Relaxed structures: Pd9AuSn2

One point defect at a time was put into Pd9AuSn2: Pd vacancy (site 1 of 4); Sn-on-Pd antisite (site 1 of 4); Au-on-Sn antisite. The perfect cell has 24 atoms. Its lattice was held, and the atoms relaxed.

Pd9AuSn2 (P4/mmm), relaxed in r2SCAN:
{"group": "P4/mmm", "cell": {"a": 4.016, "c": 11.806}, "sites": [["Au", "1c", 0.5, 0.5, 0], ["Pd", "1a", 0, 0, 0], ["Pd", "2e", 0, 0.5, 0.5], ["Pd", "2g", 0, 0, 0.334], ["Pd", "4i", 0, 0.5, 0.1674], ["Sn", "2h", 0.5, 0.5, 0.3292]]}

Pd9AuSn2 (P4/mmm), relaxed in r2SCAN+D3(BJ)-ATM:
{"group": "P4/mmm", "cell": {"a": 4.002, "c": 11.773}, "sites": [["Au", "1c", 0.5, 0.5, 0], ["Pd", "1a", 0, 0, 0], ["Pd", "2e", 0, 0.5, 0.5], ["Pd", "2g", 0, 0, 0.3339], ["Pd", "4i", 0, 0.5, 0.1674], ["Sn", "2h", 0.5, 0.5, 0.3293]]}

A neutral Pd vacancy (site 1 of 4) in Pd9AuSn2 (P4/mmm), 24-atom cell, relaxed in r2SCAN:
{"group": "I4/mmm", "cell": {"a": 5.679, "c": 23.612}, "sites": [["Au", "4c", 0, 0.5, 0], ["Pd", "2b", 0, 0, 0.5], ["Pd", "4e", 0, 0, 0.1657], ["Pd", "4e", 0, 0, 0.3344], ["Pd", "8f", 0.25, 0.25, 0.25], ["Pd", "16m", 0.248, 0.248, 0.082], ["Sn", "8g", 0, 0.5, 0.1642]]}

A neutral Pd vacancy (site 1 of 4) in Pd9AuSn2 (P4/mmm), 24-atom cell, relaxed in PBEsol:
{"group": "I4/mmm", "cell": {"a": 5.623, "c": 23.541}, "sites": [["Au", "4c", 0, 0.5, 0], ["Pd", "2b", 0, 0, 0.5], ["Pd", "4e", 0, 0, 0.1654], ["Pd", "4e", 0, 0, 0.3347], ["Pd", "8f", 0.25, 0.25, 0.25], ["Pd", "16m", 0.248, 0.248, 0.0815], ["Sn", "8g", 0, 0.5, 0.1643]]}

A neutral Pd vacancy (site 1 of 4) in Pd9AuSn2 (P4/mmm), 24-atom cell, relaxed in r2SCAN+D3(BJ)-ATM:
{"group": "I4/mmm", "cell": {"a": 5.66, "c": 23.547}, "sites": [["Au", "4c", 0, 0.5, 0], ["Pd", "2b", 0, 0, 0.5], ["Pd", "4e", 0, 0, 0.1657], ["Pd", "4e", 0, 0, 0.3345], ["Pd", "8f", 0.25, 0.25, 0.25], ["Pd", "16m", 0.2478, 0.2478, 0.0819], ["Sn", "8g", 0, 0.5, 0.1642]]}

A neutral Sn-on-Pd antisite (site 1 of 4) in Pd9AuSn2 (P4/mmm), 24-atom cell, relaxed in r2SCAN:
{"group": "I4/mmm", "cell": {"a": 5.679, "c": 23.612}, "sites": [["Au", "4c", 0, 0.5, 0], ["Pd", "2b", 0, 0, 0.5], ["Pd", "4e", 0, 0, 0.1673], ["Pd", "4e", 0, 0, 0.3329], ["Pd", "8f", 0.25, 0.25, 0.25], ["Pd", "16m", 0.2499, 0.2499, 0.0838], ["Sn", "2a", 0, 0, 0], ["Sn", "8g", 0, 0.5, 0.165]]}

A neutral Sn-on-Pd antisite (site 1 of 4) in Pd9AuSn2 (P4/mmm), 24-atom cell, relaxed in PBEsol:
{"group": "I4/mmm", "cell": {"a": 5.623, "c": 23.541}, "sites": [["Au", "4c", 0, 0.5, 0], ["Pd", "2b", 0, 0, 0.5], ["Pd", "4e", 0, 0, 0.1671], ["Pd", "4e", 0, 0, 0.3328], ["Pd", "8f", 0.25, 0.25, 0.25], ["Pd", "16m", 0.2495, 0.2495, 0.4164], ["Sn", "2a", 0, 0, 0], ["Sn", "8g", 0, 0.5, 0.1651]]}

A neutral Sn-on-Pd antisite (site 1 of 4) in Pd9AuSn2 (P4/mmm), 24-atom cell, relaxed in r2SCAN+D3(BJ)-ATM:
{"group": "I4/mmm", "cell": {"a": 5.66, "c": 23.547}, "sites": [["Au", "4c", 0, 0.5, 0], ["Pd", "2b", 0, 0, 0.5], ["Pd", "4e", 0, 0, 0.1672], ["Pd", "4e", 0, 0, 0.3329], ["Pd", "8f", 0.25, 0.25, 0.25], ["Pd", "16m", 0.25, 0.25, 0.0838], ["Sn", "2a", 0, 0, 0], ["Sn", "8g", 0, 0.5, 0.165]]}

A neutral Au-on-Sn antisite in Pd9AuSn2 (P4/mmm), 24-atom cell, relaxed in r2SCAN:
{"group": "I4mm", "cell": {"a": 5.679, "c": 23.612}, "sites": [["Au", "2a", 0, 0, 0.0003], ["Au", "2a", 0, 0, 0.1661], ["Au", "2a", 0, 0, 0.5004], ["Pd", "4b", 0, 0.5, 0.1668], ["Pd", "4b", 0, 0.5, 0.3334], ["Pd", "4b", 0, 0.5, 0.4996], ["Pd", "8c", 0.2486, 0.2486, 0.7505], ["Pd", "8c", 0.249, 0.249, 0.5834], ["Pd", "8c", 0.2499, 0.2499, 0.9161], ["Sn", "2a", 0, 0, 0.3343], ["Sn", "2a", 0, 0, 0.6647], ["Sn", "2a", 0, 0, 0.8345]]}

A neutral Au-on-Sn antisite in Pd9AuSn2 (P4/mmm), 24-atom cell, relaxed in PBEsol:
{"group": "I4mm", "cell": {"a": 5.623, "c": 23.541}, "sites": [["Au", "2a", 0, 0, 0.0003], ["Au", "2a", 0, 0, 0.1659], ["Au", "2a", 0, 0, 0.5006], ["Pd", "4b", 0, 0.5, 0.1665], ["Pd", "4b", 0, 0.5, 0.3335], ["Pd", "4b", 0, 0.5, 0.4998], ["Pd", "8c", 0.2492, 0.2492, 0.7502], ["Pd", "8c", 0.2495, 0.2495, 0.5831], ["Pd", "8c", 0.25, 0.25, 0.9167], ["Sn", "2a", 0, 0, 0.3343], ["Sn", "2a", 0, 0, 0.6648], ["Sn", "2a", 0, 0, 0.8343]]}

A neutral Au-on-Sn antisite in Pd9AuSn2 (P4/mmm), 24-atom cell, relaxed in r2SCAN+D3(BJ)-ATM:
{"group": "I4mm", "cell": {"a": 5.66, "c": 23.547}, "sites": [["Au", "2a", 0, 0, 0.0003], ["Au", "2a", 0, 0, 0.1661], ["Au", "2a", 0, 0, 0.5004], ["Pd", "4b", 0, 0.5, 0.1668], ["Pd", "4b", 0, 0.5, 0.3334], ["Pd", "4b", 0, 0.5, 0.4996], ["Pd", "8c", 0.2486, 0.2486, 0.7505], ["Pd", "8c", 0.2491, 0.2491, 0.5834], ["Pd", "8c", 0.2499, 0.2499, 0.9162], ["Sn", "2a", 0, 0, 0.3343], ["Sn", "2a", 0, 0, 0.6647], ["Sn", "2a", 0, 0, 0.8345]]}
